Relaxed structures: LaY4Au5

Films of LaY4Au5 with (110) faces were cut to different thicknesses. Each has the bulk's composition, and bare surfaces. The in-plane lattice was held at the bulk's, and all atoms relaxed.

LaY4Au5 (P4/mmm), relaxed in PBEsol:
{"group": "P4/mmm", "cell": {"a": 3.573, "c": 18.005}, "sites": [["Au", "1d", 0.5, 0.5, 0.5], ["Au", "2h", 0.5, 0.5, 0.1148], ["Au", "2h", 0.5, 0.5, 0.3037], ["La", "1a", 0, 0, 0], ["Y", "2g", 0, 0, 0.2061], ["Y", "2g", 0, 0, 0.402]]}

The (110) surface of LaY4Au5 (P4/mmm), 5.0 Å film, relaxed in r2SCAN:
20
Lattice="18.143 0 0 0 5.1157 0 0 0 15.5098" pbc="T T F"
La 0 2.558 6.319
Y 3.685 2.558 6.484
Y 7.29 2.558 6.494
Y 10.853 2.558 6.494
Y 14.458 2.558 6.484
Au 1.943 0 6.749
Au 9.072 0 6.736
Au 16.2 0 6.749
Au 5.487 0 6.753
Au 12.656 0 6.753
Au 1.943 2.558 8.761
Au 5.487 2.558 8.757
Au 9.072 2.558 8.774
Au 12.656 2.558 8.757
Au 16.2 2.558 8.761
Y 3.685 0 9.026
Y 7.29 0 9.016
Y 10.853 0 9.016
Y 14.458 0 9.026
La 0 0 9.19

The (110) surface of LaY4Au5 (P4/mmm), 5.0 Å film, relaxed in PBEsol:
20
Lattice="18.0038 0 0 0 5.053 0 0 0 15.5098" pbc="T T F"
La 0 2.526 6.321
Y 3.651 2.526 6.478
Y 7.228 2.526 6.491
Y 10.775 2.526 6.491
Y 14.353 2.526 6.478
Au 1.915 0 6.779
Au 5.44 0 6.78
Au 9.002 0 6.765
Au 12.564 0 6.78
Au 16.088 0 6.779
Au 1.915 2.526 8.731
Au 5.44 2.526 8.73
Au 9.002 2.526 8.745
Au 12.564 2.526 8.73
Au 16.088 2.526 8.731
Y 3.651 0 9.032
Y 7.228 0 9.019
Y 10.775 0 9.019
Y 14.353 0 9.032
La 0 0 9.188

The (110) surface of LaY4Au5 (P4/mmm), 7.5 Å film, relaxed in r2SCAN:
30
Lattice="18.143 0 0 0 5.1157 0 0 0 18.0196" pbc="T T F"
La 0 2.558 6.321
Y 3.708 2.558 6.483
Y 7.284 2.558 6.509
Y 10.859 2.558 6.509
Y 14.435 2.558 6.483
Au 1.991 0 6.626
Au 16.152 0 6.626
Au 5.501 0 6.682
Au 9.072 0 6.681
Au 12.642 0 6.682
La 0 0 9.01
Y 3.708 0 9.01
Y 7.284 0 9.01
Y 10.859 0 9.01
Y 14.435 0 9.01
Au 2.041 2.558 9.01
Au 5.448 2.558 9.01
Au 9.072 2.558 9.01
Au 12.695 2.558 9.01
Au 16.102 2.558 9.01
Au 5.501 0 11.338
Au 9.072 0 11.339
Au 12.642 0 11.338
Au 1.991 0 11.393
Au 16.152 0 11.393
Y 3.708 2.558 11.537
Y 7.284 2.558 11.511
Y 10.859 2.558 11.511
Y 14.435 2.558 11.537
La 0 2.558 11.699

The (110) surface of LaY4Au5 (P4/mmm), 7.5 Å film, relaxed in PBEsol:
30
Lattice="18.0038 0 0 0 5.053 0 0 0 18.0196" pbc="T T F"
La 0 2.526 6.369
Y 3.676 2.526 6.493
Y 7.227 2.526 6.522
Y 10.777 2.526 6.522
Y 14.328 2.526 6.493
Au 1.971 0 6.662
Au 5.457 0 6.707
Au 9.002 0 6.707
Au 12.547 0 6.707
Au 16.033 0 6.662
La 0 0 9.01
Y 3.68 0 9.01
Y 7.227 0 9.01
Y 10.776 0 9.01
Y 14.324 0 9.01
Au 2.031 2.526 9.01
Au 5.41 2.526 9.01
Au 9.002 2.526 9.01
Au 12.594 2.526 9.01
Au 15.973 2.526 9.01
Au 5.457 0 11.313
Au 9.002 0 11.313
Au 12.547 0 11.313
Au 1.971 0 11.357
Au 16.033 0 11.357
Y 3.676 2.526 11.526
Y 7.227 2.526 11.497
Y 10.777 2.526 11.497
Y 14.328 2.526 11.526
La 0 2.526 11.651

The (110) surface of LaY4Au5 (P4/mmm), 10.0 Å film, relaxed in r2SCAN:
40
Lattice="18.143 0 0 0 5.1157 0 0 0 20.5294" pbc="T T F"
La 0 2.558 6.285
Y 3.738 2.558 6.378
Y 14.405 2.558 6.378
Y 7.295 2.558 6.474
Y 10.848 2.558 6.474
Au 1.995 0 6.65
Au 16.148 0 6.65
Au 5.502 0 6.708
Au 9.072 0 6.721
Au 12.641 0 6.708
Au 2.049 2.558 8.747
Au 16.094 2.558 8.747
Au 5.447 2.558 8.833
Au 12.696 2.558 8.833
Au 9.072 2.558 8.891
Y 3.694 0 9.047
Y 14.449 0 9.047
La 0 0 9.09
Y 7.27 0 9.052
Y 10.873 0 9.052
La 0 2.558 11.439
Y 3.694 2.558 11.482
Y 7.27 2.558 11.478
Y 10.873 2.558 11.478
Y 14.449 2.558 11.482
Au 9.072 0 11.639
Au 5.447 0 11.696
Au 12.696 0 11.696
Au 2.049 0 11.782
Au 16.094 0 11.782
Au 5.502 2.558 13.821
Au 9.072 2.558 13.808
Au 12.641 2.558 13.821
Au 1.995 2.558 13.88
Au 16.148 2.558 13.88
Y 7.295 0 14.055
Y 10.848 0 14.055
La 0 0 14.245
Y 3.738 0 14.152
Y 14.405 0 14.152

The (110) surface of LaY4Au5 (P4/mmm), 10.0 Å film, relaxed in PBEsol:
40
Lattice="18.0038 0 0 0 5.053 0 0 0 20.5294" pbc="T T F"
La 0 2.526 6.362
Y 3.703 2.526 6.395
Y 14.301 2.526 6.395
Y 7.237 2.526 6.488
Y 10.767 2.526 6.488
Au 1.966 0 6.722
Au 16.038 0 6.722
Au 5.458 0 6.753
Au 9.002 0 6.767
Au 12.546 0 6.753
Au 2.042 2.526 8.752
Au 5.407 2.526 8.818
Au 12.597 2.526 8.818
Au 15.962 2.526 8.752
Au 9.002 2.526 8.873
Y 3.667 0 9.067
Y 7.215 0 9.072
Y 10.789 0 9.072
Y 14.337 0 9.067
La 0 0 9.182
La 0 2.526 11.347
Y 3.667 2.526 11.462
Y 7.215 2.526 11.457
Y 10.789 2.526 11.457
Y 14.337 2.526 11.462
Au 5.407 0 11.712
Au 9.002 0 11.656
Au 12.597 0 11.712
Au 2.042 0 11.778
Au 15.962 0 11.778
Au 1.966 2.526 13.807
Au 5.458 2.526 13.776
Au 9.002 2.526 13.762
Au 12.546 2.526 13.776
Au 16.038 2.526 13.807
Y 7.237 0 14.042
Y 10.767 0 14.042
Y 3.703 0 14.135
Y 14.301 0 14.135
La 0 0 14.167
